Relaxed structures: CaSiO3

In CaSiO3, one Si atom in 6 (site 1 of 2) was replaced by B or Sb. All runs used one cell of 30 atoms, in which the atoms and the lattice relaxed.

CaSiO3 (C2/c), relaxed in HSE06:
{"group": "C2/c", "cell": {"a": 11.847, "b": 6.874, "c": 10.527, "beta": 111.27}, "sites": [["Ca", "4c", 0.25, 0.25, 0], ["Ca", "8f", 0.0877, 0.2387, 0.499], ["O", "4e", 0, 0.3589, 0.25], ["O", "8f", 0.0498, 0.057, 0.8942], ["O", "8f", 0.1109, 0.3069, 0.7473], ["O", "8f", 0.1281, 0.4039, 0.097], ["O", "8f", 0.2283, 0.3997, 0.3875], ["Si", "4e", 0, 0.1608, 0.75], ["Si", "8f", 0.1276, 0.4531, 0.2447]]}

CaSiO3 (C2/c), relaxed in PBEsol:
{"group": "C2/c", "cell": {"a": 11.784, "b": 6.832, "c": 10.491, "beta": 111.28}, "sites": [["Ca", "4c", 0.25, 0.25, 0], ["Ca", "8f", 0.0868, 0.241, 0.4991], ["O", "4e", 0, 0.3556, 0.25], ["O", "8f", 0.0504, 0.0553, 0.8963], ["O", "8f", 0.1129, 0.3048, 0.7478], ["O", "8f", 0.1276, 0.404, 0.0948], ["O", "8f", 0.23, 0.3987, 0.3893], ["Si", "4e", 0, 0.1581, 0.75], ["Si", "8f", 0.1287, 0.4523, 0.2448]]}

B substituting for Si (site 1 of 2) in CaSiO3 (C2/c), 1 in 6, spin-polarized, relaxed in HSE06:
30
Lattice="5.9711 -3.4418 0.0107 5.9711 3.4418 0.0107 -3.8348 0 9.5341" pbc="T T T"
Ca 4.923 -1.826 0.055
Ca 2.945 1.674 0.071
Ca 7.051 1.781 0.064
O 7.106 -0.624 0.901
O 2.828 -0.652 1.069
O 4.987 3.067 1.274
Si 6.511 -0.28 2.338
O 5.012 -0.998 2.394
O 3.786 1.343 2.414
O 6.239 1.343 2.374
B 5.012 2.196 2.394
Si 3.514 -0.28 2.451
O 5.038 3.067 3.514
O 7.197 -0.652 3.719
O 2.918 -0.624 3.887
Ca 5.102 -1.826 4.733
Ca 7.08 1.674 4.718
Ca 2.974 1.781 4.724
O 5.21 0.7 5.672
O 3.088 -3.056 5.751
O 0.887 0.677 5.817
O 4.421 -1.326 7.132
Si 4.635 0.327 7.109
Si 3.095 -2.33 7.161
O 1.769 -1.326 7.19
Si 1.555 0.327 7.213
O 3.095 0.964 7.161
O 5.303 0.677 8.506
O 3.102 -3.056 8.572
O 0.98 0.7 8.65

B substituting for Si (site 1 of 2) in CaSiO3 (C2/c), 1 in 6, spin-polarized, relaxed in PBEsol:
30
Lattice="5.9404 -3.4154 0.0072 5.9404 3.4154 0.0072 -3.8206 0 9.5195" pbc="T T T"
Ca 4.913 -1.812 0.052
Ca 2.94 1.672 0.072
Ca 6.999 1.759 0.061
O 7.07 -0.624 0.876
O 2.8 -0.651 1.05
O 4.958 3.04 1.232
Si 6.486 -0.286 2.331
O 4.985 -1.023 2.387
Si 3.485 -0.286 2.443
O 3.751 1.347 2.407
O 6.22 1.347 2.367
B 4.985 2.209 2.387
O 5.012 3.04 3.543
O 7.171 -0.651 3.724
O 2.901 -0.624 3.898
Ca 5.057 -1.812 4.723
Ca 7.031 1.672 4.702
Ca 2.971 1.759 4.713
O 5.182 0.698 5.638
O 3.07 -3.042 5.721
O 0.868 0.681 5.789
Si 3.075 -2.327 7.147
O 4.416 -1.328 7.121
Si 4.618 0.334 7.094
O 3.075 0.983 7.147
O 1.734 -1.328 7.173
Si 1.532 0.334 7.199
O 5.282 0.681 8.504
O 3.08 -3.042 8.572
O 0.968 0.698 8.655

B substituting for Si (site 1 of 2) in CaSiO3 (C2/c), 1 in 6, spin-polarized, relaxed in r2SCAN:
30
Lattice="5.9513 -3.4267 0.009 5.9513 3.4267 0.009 -3.8247 0 9.5318" pbc="T T T"
Ca 4.916 -1.808 0.052
Ca 2.94 1.673 0.07
Ca 7.015 1.766 0.062
O 7.081 -0.623 0.89
O 2.808 -0.656 1.068
O 4.969 3.054 1.254
Si 6.494 -0.283 2.335
O 4.995 -1.002 2.392
Si 3.496 -0.283 2.449
O 3.766 1.341 2.41
O 6.225 1.341 2.374
B 4.995 2.201 2.392
O 5.021 3.054 3.53
O 7.182 -0.656 3.716
O 2.91 -0.623 3.894
Ca 5.075 -1.808 4.732
Ca 7.05 1.673 4.714
Ca 2.975 1.766 4.722
O 3.077 -3.049 5.744
O 5.189 0.694 5.658
O 0.873 0.68 5.814
O 4.411 -1.324 7.133
Si 4.622 0.329 7.105
Si 3.083 -2.328 7.158
O 1.755 -1.324 7.183
Si 1.543 0.329 7.211
O 3.083 0.967 7.158
O 5.293 0.68 8.501
O 3.089 -3.049 8.572
O 0.977 0.694 8.657

Sb substituting for Si (site 1 of 2) in CaSiO3 (C2/c), 1 in 6, spin-polarized, relaxed in HSE06:
30
Lattice="5.933 -3.4143 -0.0011 5.933 3.4143 -0.0011 -3.8292 0 10.1275" pbc="T T T"
O 4.895 2.859 0.609
O 7.086 -0.677 1.027
O 2.808 -0.645 1.157
O 4.976 -0.884 2.531
Si 6.524 -0.272 2.473
O 6.417 1.387 2.46
Sb 4.976 2.719 2.531
Si 3.428 -0.272 2.588
O 3.535 1.387 2.602
O 7.143 -0.645 3.904
O 2.866 -0.677 4.034
O 5.057 2.859 4.452
Ca 7.031 1.589 5.097
Ca 2.933 1.739 5.115
Ca 5.082 -1.732 5.17
O 5.201 0.551 6.113
O 3.019 -3.044 6.172
O 0.922 0.767 6.234
Si 3.061 -2.344 7.595
O 1.734 -1.342 7.565
O 4.388 -1.342 7.624
Si 1.527 0.308 7.625
Si 4.595 0.308 7.564
O 3.061 0.945 7.595
O 3.104 -3.044 9.017
O 5.2 0.767 8.955
O 0.921 0.551 9.076
Ca 1.04 -1.732 10.019
Ca -0.909 1.589 10.092
Ca 3.189 1.739 10.074

Sb substituting for Si (site 1 of 2) in CaSiO3 (C2/c), 1 in 6, spin-polarized, relaxed in PBEsol:
30
Lattice="5.9001 -3.3893 -0.0055 5.9001 3.3893 -0.0055 -3.8154 0 10.0912" pbc="T T T"
O 4.872 2.847 0.58
O 7.045 -0.676 0.995
O 2.783 -0.655 1.131
O 4.946 -0.909 2.517
Si 6.499 -0.277 2.461
O 6.409 1.39 2.457
Sb 4.946 2.733 2.517
Si 3.394 -0.277 2.574
O 3.484 1.39 2.577
O 7.11 -0.655 3.904
O 2.847 -0.676 4.04
O 5.021 2.847 4.455
Ca 5.037 -1.706 5.142
Ca 6.992 1.573 5.066
Ca 2.92 1.709 5.089
O 2.992 -3.035 6.125
O 5.171 0.56 6.063
O 0.9 0.77 6.19
O 1.697 -1.345 7.537
Si 4.577 0.316 7.532
Si 3.039 -2.344 7.563
O 4.38 -1.345 7.589
Si 1.5 0.316 7.594
O 3.039 0.965 7.563
O 5.178 0.77 8.936
O 3.085 -3.035 9.001
O 0.907 0.56 9.063
Ca 1.041 -1.706 9.983
Ca 3.157 1.709 10.037
Ca -0.915 1.573 10.059

Sb substituting for Si (site 1 of 2) in CaSiO3 (C2/c), 1 in 6, spin-polarized, relaxed in r2SCAN:
30
Lattice="5.9097 -3.4009 -0.0053 5.9097 3.4009 -0.0053 -3.8214 0 10.111" pbc="T T T"
O 4.881 2.847 0.595
O 7.055 -0.671 1.011
O 2.787 -0.654 1.149
O 4.954 -0.882 2.522
Si 6.504 -0.269 2.466
O 6.401 1.389 2.464
Sb 4.954 2.73 2.522
Si 3.405 -0.269 2.579
O 3.507 1.389 2.581
O 7.122 -0.654 3.895
O 2.854 -0.671 4.034
O 5.027 2.847 4.45
Ca 5.046 -1.717 5.147
Ca 7.002 1.582 5.082
Ca 2.926 1.716 5.104
O 5.175 0.557 6.088
O 3 -3.042 6.152
O 0.901 0.765 6.217
Si 4.579 0.31 7.546
Si 3.044 -2.344 7.578
O 1.715 -1.341 7.551
O 4.372 -1.341 7.605
Si 1.509 0.31 7.61
O 3.044 0.948 7.578
O 5.186 0.765 8.939
O 3.087 -3.042 9.004
O 0.913 0.557 9.068
Ca 1.042 -1.717 10.009
Ca -0.915 1.582 10.074
Ca 3.161 1.716 10.052
